Cs2BaH4 (I4/mmm)

This crystal was derived from Cs2CaH4 (I4/mmm) by replacing Ca by Ba.

Our DFT code relaxed the cell in r2SCAN, with our DFT code's soft PAW datasets, plane waves to 500 eV, Gaussian smearing of 0.02 eV. That geometry also served for the hybrid HSE06 (VASP). A copy was also relaxed with PBEsol (our DFT code) and the machine-learned potential PET-MAD-S 1.6+D3(BJ).

Computing times, on virtual CPUs of a shared AMD EPYC server
Method | k-points | One run
r2SCAN (our DFT code) | 6×6×6 | 30 s on 1 CPU
PBEsol (our DFT code) | 6×6×6 | 18 s on 1 CPU
TPSS (VASP) | 6×6×6 | not given
OFR2 (VASP) | 6×6×6 | not given
HSE06 (VASP) | 3×3×3 | not given
DD-r2SCANH (VASP) | 3×3×3 | not given
PET-MAD-S 1.6+D3(BJ) | n/a | 1 s on 1 CPU
One run is the wall time to compute the 7-atom cell from scratch, at fixed geometry with those k-points, plus any analysis of its bands, orbitals and charges, which differs between methods. One run of DD-r2SCANH (VASP) leaves out the run for its permittivity.

A machine-learned potential finds that this structure, once disturbed, distorts and gains at least 7 meV per atom.

The crystal is tetragonal, I4/mmm (No. 139), with a = 5.120 Å, c = 16.029 Å. Its sites are H 4c (0, 1/2, 0), 4e (0, 0, 0.1658); Ba 2a (0, 0, 0); Cs 4e (0, 0, 0.3528). Ba has 6 H at 2.56 to 2.66 Å.

Property | r2SCAN | HSE06 | PBEsol | PET-MAD-S 1.6+D3(BJ)
Band gap (eV) | 2.85 | 3.44 | 2.23 | n/a
Formation energy (eV/atom) | −0.359 | n/a | −0.272 | −0.355
Volume per atom (Å³) | 30.01 | n/a | 28.58 | 29.83
Bulk modulus (GPa) | n/a | n/a | 13 | 13
Harmonic-mean electron mass (m_e) | 0.747 | n/a | 0.711 | n/a
Harmonic-mean hole mass (m_e) | 1.27 | n/a | 1.00 | n/a
Mean electronic permittivity | 2.89 | n/a | 3.31 | n/a
Shear modulus (GPa) | n/a | n/a | 7 | 9
Debye temperature from elasticity (K) | n/a | n/a | 153 | 172
Highest TO phonon at Γ (cm⁻¹) | 1009 | n/a | 1034 | 1045

In r2SCAN the gap is direct; the valence edge is mainly H s. The hybrid DD-r2SCANH in the program VASP disagrees on the band gap, giving 4.95 eV. The cohesive energies that follow leave out zero-point motion and spin-orbit coupling. Auxiliary-field quantum Monte Carlo (AFQMC, in our DFT code with VASP) gives a cohesive energy of 2.17 ± 0.05 eV/atom at the r2SCAN geometry, while PBEsol gives 2.11, r2SCAN gives 2.17, Hartree-Fock gives 1.55 and the RPA on Hartree-Fock's orbitals gives 2.06.

At 0 K, r2SCAN finds it unstable, with imaginary vibration at the zone centre (down to 92i cm⁻¹).